Computed properties of Cs2ZnCl4 (I4/mmm)

Cs2ZnCl4 was derived from Rb2CdCl4 (I4/mmm) by replacing Cd by Zn, then replacing Rb by Cs.

We optimised the atoms and lattice with plane-wave HSE06 in our DFT code, keeping the symmetry. For comparison we relaxed it with r2SCAN (our DFT code) and the machine-learned potential PET-OMat-S.

Computing times, on virtual CPUs of a shared AMD EPYC server
Method | k-points | One run
HSE06 (our DFT code) | 6×6×6 | 42 s on 4 CPUs
r2SCAN (our DFT code) | 6×6×6 | 46 s on 1 CPU
r2SCAN+D3(BJ)-ATM (our DFT code) | 6×6×6 | 28 s on 1 CPU
DD-r2SCANH (our DFT code) | 3×3×3 | 42 s on 1 CPU
HSE06+BSE (VASP) | 5×5×5 | not given
PET-OMat-S | n/a | under 1 s on 1 CPU
One run is the wall time to compute the 7-atom cell from scratch, at fixed geometry with those k-points, plus any analysis of its bands, orbitals and charges, which differs between methods. One run of DD-r2SCANH (our DFT code) leaves out the run for its permittivity. The time of a method with +BSE in its name includes its semilocal bands and screening, but not the run whose gap it borrows.

A machine-learned potential finds that this structure, once disturbed, distorts and gains at least 60 meV per atom.

Band gap (eV): HSE06 gives 4.84, r2SCAN gives 4.02
Formation energy (eV/atom): HSE06 gives −1.769, r2SCAN gives −1.915, PET-OMat-S gives −1.785
Volume per atom (Å³): HSE06 gives 31.88, r2SCAN gives 31.13, PET-OMat-S gives 32.62
Bulk modulus (GPa): PET-OMat-S gives 14
Harmonic-mean electron mass (m_e): r2SCAN gives 0.552

In HSE06 the gap is indirect. The hybrid DD-r2SCANH in our DFT code disagrees on the band gap, giving 6.82 eV. PBEsol+D3(BJ) in the program VASP disagrees on the volume per atom, giving 28.46 Å³. Excitons were added by the Bethe-Salpeter equation (HSE06+BSE, in VASP), on PBEsol bands moved rigidly to the gap of HSE06. In tests, such excitons' binding energies lay up to 35% above those of published calculations. The ions are held still. In a polar crystal their screening weakens the real binding, at times severalfold if it is well under 1 eV. The equation's k-mesh and limited bands can put its refractive index 5% off, or 10% near the absorption edge. HSE06's gap is often 1 to 3 eV too narrow in a wide-gap crystal, and about 1 eV in a thin film, which puts the excitons too low by as much, and an index up to 15% too high. In HSE06+BSE, the lowest direct exciton's binding energy is 0.89 eV, the lowest bright exciton's energy is 4.18 eV and the mean refractive index at 589 nm is 1.86. The binding energy counts from the smallest direct gap, and that exciton is bright.

A sample of this composition has been made, with a cell that fits Pnma (Romdhane et al., 2024).

At 0 K, HSE06 finds it unstable, with imaginary vibration at the zone centre (down to 71i cm⁻¹), though PBEsol+D3(BJ) in the program VASP finds no imaginary vibration at the zone centre.

The crystal is tetragonal, I4/mmm (No. 139), with a = 5.179 Å, c = 16.642 Å. Its sites are Cl 4c (0, 1/2, 0), 4e (0, 0, 0.1431); Cs 4e (0, 0, 0.3590); Zn 2a (0, 0, 0). Zn has 6 Cl at 2.38 to 2.59 Å.